Crystal record: Pt3Zn3Ge2 (R3m)

This crystal was derived from Pt3Zn3Sn2 (R3m; itself made from Cu3Sn by substitution) by replacing Sn by Ge.

Structure relaxed by PBEsol in the program GPAW. Relaxed separately: the machine-learned potential PET-OMAD-S.

Computing times, on virtual CPUs of a shared server
Method | k-points | One run
PBEsol (GPAW) | 11×11×11 | 8.8 min on 8 CPUs
PET-OMAD-S | n/a | under 1 s on 1 CPU
One run is the wall time to compute the 8-atom cell from scratch, at fixed geometry with those k-points, plus any analysis of its bands, orbitals and charges, which differs between methods.

A machine-learned potential finds that this structure, once disturbed, distorts and gains at least 89 meV per atom. The density of states is a broadened average over interpolated bands, and can be 20% or more from the value at the Fermi level itself.

data_Pt3Zn3Ge2
_symmetry_space_group_name_H-M 'R3m'
_symmetry_Int_Tables_number 160
_cell_length_a 4.164
_cell_length_b 4.164
_cell_length_c 25.908
_cell_angle_alpha 90
_cell_angle_beta 90
_cell_angle_gamma 120
loop_
_atom_site_label
_atom_site_fract_x
_atom_site_fract_y
_atom_site_fract_z
Zn1 0 0 0.3421
Zn2 0 0 0.6183
Zn3 0 0 0.8848
Ge1 0 0 0.0433
Ge2 0 0 0.4882
Pt1 0 0 0.738
Pt2 0 0 0.1386
Pt3 0 0 0.2466

Property | Method and value
Formation energy (eV/atom) | PBEsol gives −0.222, PET-OMAD-S gives −0.245
Volume per atom (Å³) | PBEsol gives 16.21, PET-OMAD-S gives 16.28
Density of states at E_F (states/eV per atom) | PBEsol gives 0.39

It has no band gap in PBEsol. Local-orbital RPBE in the program SIESTA disagrees on the volume per atom, giving 17.60 Å³. Local-orbital PBE in the program CP2K has no result, as it failed a test of convergence.

At 0 K, PET-OMAD-S finds a vibration that is very soft or unstable.